Relaxed structures: SiGe

Biaxial strain was applied to SiGe in the (0001) plane. Positive strain is tensile. The atoms and the rest of the lattice relaxed, so that the only stress is the imposed one.

SiGe (P63mc), relaxed in PBEsol (GPAW):
{"group": "P6_3mc", "cell": {"a": 3.92, "c": 12.873}, "sites": [["Ge", "2a", 0, 0, 0.0908], ["Ge", "2b", "1/3", "2/3", 0.6583], ["Si", "2a", 0, 0, 0.4043], ["Si", "2b", "1/3", "2/3", 0.8465]]}

SiGe (P63mc), relaxed in PBE (VASP):
{"group": "P6_3mc", "cell": {"a": 3.952, "c": 12.973}, "sites": [["Ge", "2a", 0, 0, 0.0906], ["Ge", "2b", "1/3", "2/3", 0.6585], ["Si", "2a", 0, 0, 0.4043], ["Si", "2b", "1/3", "2/3", 0.8466]]}

SiGe (P63mc), relaxed in LDA (CP2K):
{"group": "P6_3mc", "cell": {"a": 3.869, "c": 12.705}, "sites": [["Ge", "2a", 0, 0, 0.0913], ["Ge", "2b", "1/3", "2/3", 0.6578], ["Si", "2a", 0, 0, 0.4049], ["Si", "2b", "1/3", "2/3", 0.846]]}

SiGe (P63mc), -1.5% biaxial strain in the (0001) plane, relaxed in PBEsol (GPAW):
{"group": "P6_3mc", "cell": {"a": 3.861, "c": 12.949}, "sites": [["Ge", "2a", 0, 0, 0.0901], ["Ge", "2b", "1/3", "2/3", 0.6592], ["Si", "2a", 0, 0, 0.405], ["Si", "2b", "1/3", "2/3", 0.8458]]}

SiGe (P63mc), -1.5% biaxial strain in the (0001) plane, relaxed in LDA (CP2K):
{"group": "P6_3mc", "cell": {"a": 3.811, "c": 12.772}, "sites": [["Ge", "2a", 0, 0, 0.0907], ["Ge", "2b", "1/3", "2/3", 0.6585], ["Si", "2a", 0, 0, 0.4055], ["Si", "2b", "1/3", "2/3", 0.8453]]}

SiGe (P63mc), -3% biaxial strain in the (0001) plane, relaxed in PBEsol (GPAW):
{"group": "P6_3mc", "cell": {"a": 3.802, "c": 13.03}, "sites": [["Ge", "2a", 0, 0, 0.0893], ["Ge", "2b", "1/3", "2/3", 0.66], ["Si", "2a", 0, 0, 0.4057], ["Si", "2b", "1/3", "2/3", 0.845]]}

SiGe (P63mc), -3% biaxial strain in the (0001) plane, relaxed in LDA (CP2K):
{"group": "P6_3mc", "cell": {"a": 3.753, "c": 12.845}, "sites": [["Ge", "2a", 0, 0, 0.09], ["Ge", "2b", "1/3", "2/3", 0.6593], ["Si", "2a", 0, 0, 0.4062], ["Si", "2b", "1/3", "2/3", 0.8445]]}

SiGe (P63mc), -4.5% biaxial strain in the (0001) plane, relaxed in PBEsol (GPAW):
{"group": "P6_3mc", "cell": {"a": 3.744, "c": 13.134}, "sites": [["Ge", "2a", 0, 0, 0.0883], ["Ge", "2b", "1/3", "2/3", 0.6613], ["Si", "2a", 0, 0, 0.4064], ["Si", "2b", "1/3", "2/3", 0.844]]}

SiGe (P63mc), -4.5% biaxial strain in the (0001) plane, relaxed in PBE (VASP):
{"group": "P6_3mc", "cell": {"a": 3.774, "c": 13.198}, "sites": [["Ge", "2a", 0, 0, 0.0883], ["Ge", "2b", "1/3", "2/3", 0.6612], ["Si", "2a", 0, 0, 0.4061], ["Si", "2b", "1/3", "2/3", 0.8444]]}

SiGe (P63mc), -4.5% biaxial strain in the (0001) plane, relaxed in r2SCAN (GPAW):
{"group": "P6_3mc", "cell": {"a": 3.745, "c": 13.102}, "sites": [["Ge", "2a", 0, 0, 0.0888], ["Ge", "2b", "1/3", "2/3", 0.6606], ["Si", "2a", 0, 0, 0.4065], ["Si", "2b", "1/3", "2/3", 0.8441]]}

SiGe (P63mc), -4.5% biaxial strain in the (0001) plane, relaxed in LDA (CP2K):
{"group": "P6_3mc", "cell": {"a": 3.695, "c": 12.933}, "sites": [["Ge", "2a", 0, 0, 0.0891], ["Ge", "2b", "1/3", "2/3", 0.6604], ["Si", "2a", 0, 0, 0.4069], ["Si", "2b", "1/3", "2/3", 0.8435]]}

SiGe (P63mc), -4.5% biaxial strain in the (0001) plane, other dimensions held, relaxed in PBEsol (GPAW):
{"group": "P6_3mc", "cell": {"a": 3.744, "c": 12.875}, "sites": [["Ge", "2a", 0, 0, 0.0888], ["Ge", "2b", "1/3", "2/3", 0.6608], ["Si", "2a", 0, 0, 0.4058], ["Si", "2b", "1/3", "2/3", 0.8447]]}

SiGe (P63mc), -4.5% biaxial strain in the (0001) plane, other dimensions held, relaxed in LDA (CP2K):
{"group": "P6_3mc", "cell": {"a": 3.695, "c": 12.708}, "sites": [["Ge", "2a", 0, 0, 0.0896], ["Ge", "2b", "1/3", "2/3", 0.6597], ["Si", "2a", 0, 0, 0.4065], ["Si", "2b", "1/3", "2/3", 0.8441]]}
